Relaxed structures: Cd2STe

In Cd2STe at 1.5 GPa, every Cd atom was replaced by Mg, Mn or Hg. Each began in the structure of Cd2STe, and the atoms and the lattice relaxed at 1.5 GPa within its symmetry.

Cd2STe (Pmn21), at 1.5 GPa, relaxed in r2SCAN (our DFT code):
{"group": "Pmn2_1", "cell": {"a": 4.357, "b": 8.752, "c": 6.092}, "sites": [["Cd", "2a", 0, 0.1066, 0.0295], ["Cd", "2a", 0, 0.6454, 0.9681], ["S", "2a", 0, 0.8904, 0.7494], ["Te", "2a", 0, 0.3634, 0.7531]]}

Cd2STe (Pmn21), at 1.5 GPa, relaxed in B3PW91 (VASP):
{"group": "Pmn2_1", "cell": {"a": 4.36, "b": 8.764, "c": 6.14}, "sites": [["Cd", "2a", 0, 0.1076, 0.0275], ["Cd", "2a", 0, 0.6454, 0.9699], ["S", "2a", 0, 0.8899, 0.7497], ["Te", "2a", 0, 0.3643, 0.7529]]}

Cd2STe (Pmn21), at 1.5 GPa, relaxed in LDA (CP2K):
{"group": "Pmn2_1", "cell": {"a": 4.293, "b": 8.616, "c": 6.019}, "sites": [["Cd", "2a", 0, 0.1076, 0.0286], ["Cd", "2a", 0, 0.646, 0.9691], ["S", "2a", 0, 0.8907, 0.749], ["Te", "2a", 0, 0.3642, 0.7532]]}

Mg2STe (Pmn21), at 1.5 GPa, relaxed in r2SCAN (our DFT code):
{"group": "Pmn2_1", "cell": {"a": 4.248, "b": 8.608, "c": 5.865}, "sites": [["Mg", "2a", 0, 0.1, 0.0323], ["Mg", "2a", 0, 0.6479, 0.9626], ["S", "2a", 0, 0.891, 0.7493], ["Te", "2a", 0, 0.3603, 0.7559]]}

Mg2STe (Pmn21), at 1.5 GPa, relaxed in PBEsol (our DFT code):
{"group": "Pmn2_1", "cell": {"a": 4.238, "b": 8.595, "c": 5.815}, "sites": [["Mg", "2a", 0, 0.0993, 0.0337], ["Mg", "2a", 0, 0.6477, 0.961], ["S", "2a", 0, 0.8914, 0.7486], ["Te", "2a", 0, 0.3596, 0.7567]]}

Mn2STe (Pmn21), at 1.5 GPa, spin-polarized, relaxed in r2SCAN (our DFT code):
{"group": "Pmn2_1", "cell": {"a": 4.212, "b": 8.537, "c": 5.829}, "sites": [["Mn", "2a", 0, 0.1007, 0.0331], ["Mn", "2a", 0, 0.6473, 0.9616], ["S", "2a", 0, 0.891, 0.7493], ["Te", "2a", 0, 0.3605, 0.7559]]}

Mn2STe (Pmn21), at 1.5 GPa, spin-polarized, relaxed in PBEsol (our DFT code):
{"group": "Pmn2_1", "cell": {"a": 4.0, "b": 8.244, "c": 5.715}, "sites": [["Mn", "2a", 0, 0.099, 0.0313], ["Mn", "2a", 0, 0.6528, 0.9607], ["S", "2a", 0, 0.8925, 0.7471], ["Te", "2a", 0, 0.3633, 0.761]]}

Hg2STe (Pmn21), at 1.5 GPa, relaxed in r2SCAN (our DFT code):
{"group": "Pmn2_1", "cell": {"a": 4.373, "b": 8.753, "c": 6.165}, "sites": [["Hg", "2a", 0, 0.1165, 0.0331], ["Hg", "2a", 0, 0.6468, 0.9656], ["S", "2a", 0, 0.8938, 0.7516], ["Te", "2a", 0, 0.3661, 0.7497]]}

Hg2STe (Pmn21), at 1.5 GPa, relaxed in PBEsol (our DFT code):
{"group": "Pmn2_1", "cell": {"a": 4.33, "b": 8.678, "c": 6.114}, "sites": [["Hg", "2a", 0, 0.1156, 0.0313], ["Hg", "2a", 0, 0.6478, 0.967], ["S", "2a", 0, 0.8936, 0.751], ["Te", "2a", 0, 0.367, 0.7506]]}

Hg2STe (Pmn21), at 1.5 GPa, relaxed in B3PW91 (VASP):
{"group": "Pmn2_1", "cell": {"a": 4.383, "b": 8.78, "c": 6.204}, "sites": [["Hg", "2a", 0, 0.1141, 0.0284], ["Hg", "2a", 0, 0.6454, 0.9696], ["S", "2a", 0, 0.8909, 0.7511], ["Te", "2a", 0, 0.3662, 0.7508]]}

Hg2STe (Pmn21), at 1.5 GPa, relaxed in LDA (CP2K):
{"group": "Pmn2_1", "cell": {"a": 4.308, "b": 8.629, "c": 6.069}, "sites": [["Hg", "2a", 0, 0.1134, 0.0327], ["Hg", "2a", 0, 0.6468, 0.9655], ["S", "2a", 0, 0.8934, 0.7511], ["Te", "2a", 0, 0.3653, 0.7507]]}
